Y3Hg2Al7 (R-3m)

This crystal was derived from Y3Ag2Al7 (R-3m) by replacing Ag by Hg.

Structure relaxed by r2SCAN in the program VASP. Also run on that structure: the hybrid HSE06 (VASP). Relaxed separately: the machine-learned potential PET-MAD-S 1.6 and vdW-DF2 (VASP).

Computing times, on virtual CPUs of a shared Intel Xeon server
Method | k-points | One run
r2SCAN (VASP) | 7×7×7 | not given
r2SCAN (GPAW) | 7×7×7 | 7.5 min on 8 CPUs
vdW-DF2 (VASP) | 7×7×7 | not given
HSE06 (VASP) | 6×6×6 | not given
PET-MAD-S 1.6 | n/a | under 1 s on 1 CPU
One run is the wall time to compute the 12-atom cell from scratch, at fixed geometry with those k-points, plus any analysis of its bands, orbitals and charges, which differs between methods. HSE06 (VASP) takes its exact exchange from every second k-point along each axis.

HSE06 tends to make a metal's bands too wide and its moments too large, so a GGA is often nearer to measurement. vdW-DF2 is the second nonlocal van der Waals functional, made for molecules. The density of states is a broadened average over interpolated bands, and can be 20% or more from the value at the Fermi level itself.

The crystal is trigonal, R-3m (No. 166, hexagonal axes), with a = 5.606 Å, c = 26.572 Å. Its sites are Al 3b (0, 0, 1/2), 18h (0.5040, 0.0079, 0.0864); Y 3a (0, 0, 0), 6c (0, 0, 0.1410); Hg 6c (0, 0, 0.3356).

At 0 K, PET-MAD-S 1.6 finds no imaginary vibration in a supercell of 48 atoms.

Method | Formation energy (eV/atom) | Volume per atom (Å³) | Bulk modulus (GPa) | Density of states within 0.4 eV of E_F (states/eV per atom)
r2SCAN | −0.425 | 20.09 | n/a | 0.33
HSE06 | n/a | n/a | n/a | 0.28
PET-MAD-S 1.6 | −0.404 | 20.14 | 80 | n/a
vdW-DF2 | −0.280 | 21.61 | n/a | 0.40

It has no band gap in r2SCAN. It has none in HSE06 either.